Crystal record: Ag2NiGeS4 (I-4)

Ag2NiGeS4 was derived from Ag2ZnGeS4 (I-4) by replacing Zn by Ni.

How was it computed?
We optimised the atoms and lattice with plane-wave r2SCAN in our DFT code, keeping the symmetry. For comparison we relaxed it with PBEsol (our DFT code).

Computing times, on virtual CPUs of a shared AMD EPYC server
Method | k-points | One run
r2SCAN (our DFT code) | 9×9×9 | 2.6 min on 4 CPUs
r2SCAN (VASP) | 9×9×9 | not given
PBEsol (our DFT code) | 9×9×9 | 4.1 min on 1 CPU
TM (VASP) | 9×9×9 | not given
r2SCAN+rVV10 (our DFT code) | 9×9×9 | 5.2 min on 6 CPUs
HSE06 (VASP) | 5×5×5 | not given
One run is the wall time to compute the 8-atom cell from scratch, at fixed geometry with those k-points, plus any analysis of its bands, orbitals and charges, which differs between methods.

r2SCAN tends to overstate a metal's moments. The formation energy's elemental references include the S8 molecule. The density of states is a broadened average over interpolated bands, and can be 20% or more from the value at the Fermi level itself. Bulk Ag2NiGeS4 was computed with parallel spins. At its relaxed geometry under PBEsol, the lower of two antiparallel starts ends within 15 meV per magnetic atom, so the true order is left open. That test may not hold for r2SCAN, which finds much larger moments. A review of the runs doubts the band gap and density of states from r2SCAN (our DFT code), r2SCAN+rVV10 (our DFT code) and HSE06 (VASP), as the run may have ended in a false, metastable or unconverged electronic or spin state.

Where are the atoms?
data_Ag2NiGeS4
_symmetry_space_group_name_H-M 'I-4'
_symmetry_Int_Tables_number 82
_cell_length_a 5.701
_cell_length_b 5.701
_cell_length_c 10.174
_cell_angle_alpha 90
_cell_angle_beta 90
_cell_angle_gamma 90
loop_
_atom_site_label
_atom_site_fract_x
_atom_site_fract_y
_atom_site_fract_z
S1 0.205 0.2524 0.3775
Ni1 0 0 0.5
Ge1 0 0.5 0.25
Ag1 0 0 0
Ag2 0.5 0 0.25

What does the calculation predict?
Method | Formation energy (eV/atom) | Spin moment per atom (μB) | Volume per atom (Å³) | Density of states at E_F (states/eV per atom)
r2SCAN | −0.325 | 0.25 | 20.66 | 0.41
PBEsol | −0.240 | 0.17 | 19.82 | 0.66

It has no band gap in r2SCAN. Local-orbital vdW-DF2 in the program SIESTA disagrees on the volume per atom, giving 23.77 Å³. The hybrid HSE12 in our DFT code has no result, as its electronic state failed the program's own checks. The hybrid HSE06 in our DFT code has no result, as its electronic state failed the program's own checks.

What is known of its stability?
At 0 K, the machine-learned potential PET-OMat-S finds no imaginary vibration in a supercell of 64 atoms.